Relaxed structures: CaGe2

The outermost plane of Ca on both faces of a (11-20) film of CaGe2 was replaced by Mg, Sr or Ba. The film has 15 atoms in its cell. They relaxed, at the in-plane lattice that an earlier step gave it.

A (11-20) film of CaGe2, about 10 Å thick, relaxed in PBEsol (GPAW):
15
Lattice="5.6889 0 0 -2.7496 6.2743 0 0 0 20.8962" pbc="T T F"
Ca -1.375 3.137 6.478
Ge 1.346 1.925 6.598
Ge 1.593 4.349 6.598
Ca 0 0 8.427
Ge 2.887 1.278 8.449
Ge 0.052 4.997 8.449
Ge 1.433 1.871 10.448
Ca -1.375 3.137 10.448
Ge 1.507 4.403 10.448
Ge 2.887 1.278 12.447
Ge 0.052 4.997 12.447
Ca 0 0 12.469
Ge 1.346 1.925 14.298
Ge 1.593 4.349 14.298
Ca -1.375 3.137 14.418

A (11-20) film of CaGe2, about 10 Å thick, with Mg for the outermost Ca, relaxed in PBEsol (GPAW):
15
Lattice="5.6889 0 0 -2.7496 6.2743 0 0 0 20.9401" pbc="T T F"
Ge 1.09 1.991 6.572
Ge 1.849 4.283 6.572
Mg -1.375 3.137 7.071
Ca 0 0 8.403
Ge 2.737 1.321 8.398
Ge 0.203 4.953 8.398
Ge 1.383 1.866 10.47
Ca -1.375 3.137 10.47
Ge 1.556 4.409 10.47
Ca 0 0 12.537
Ge 2.737 1.321 12.542
Ge 0.203 4.953 12.542
Mg -1.375 3.137 13.869
Ge 1.09 1.991 14.368
Ge 1.849 4.283 14.368

A (11-20) film of CaGe2, about 10 Å thick, with Sr for the outermost Ca, relaxed in PBEsol (GPAW):
15
Lattice="5.6889 0 0 -2.7496 6.2743 0 0 0 20.9401" pbc="T T F"
Sr -1.375 3.137 6.206
Ge 1.385 1.909 6.64
Ge 1.554 4.365 6.64
Ca 0 0 8.473
Ge 2.912 1.275 8.485
Ge 0.027 4.999 8.485
Ge 1.438 1.876 10.47
Ca -1.375 3.137 10.47
Ge 1.501 4.398 10.47
Ca 0 0 12.467
Ge 2.912 1.275 12.455
Ge 0.027 4.999 12.455
Ge 1.385 1.909 14.3
Ge 1.554 4.365 14.3
Sr -1.375 3.137 14.734

A (11-20) film of CaGe2, about 10 Å thick, with Ba for the outermost Ca, relaxed in PBEsol (GPAW):
15
Lattice="5.6889 0 0 -2.7496 6.2743 0 0 0 20.9401" pbc="T T F"
Ba -1.375 3.137 5.857
Ge 1.395 1.897 6.667
Ge 1.544 4.378 6.667
Ca 0 0 8.49
Ge 2.934 1.279 8.485
Ge 0.005 4.995 8.485
Ge 1.449 1.88 10.47
Ca -1.375 3.137 10.47
Ge 1.49 4.394 10.47
Ca 0 0 12.45
Ge 2.934 1.279 12.456
Ge 0.005 4.995 12.456
Ge 1.395 1.897 14.274
Ge 1.544 4.378 14.274
Ba -1.375 3.137 15.083
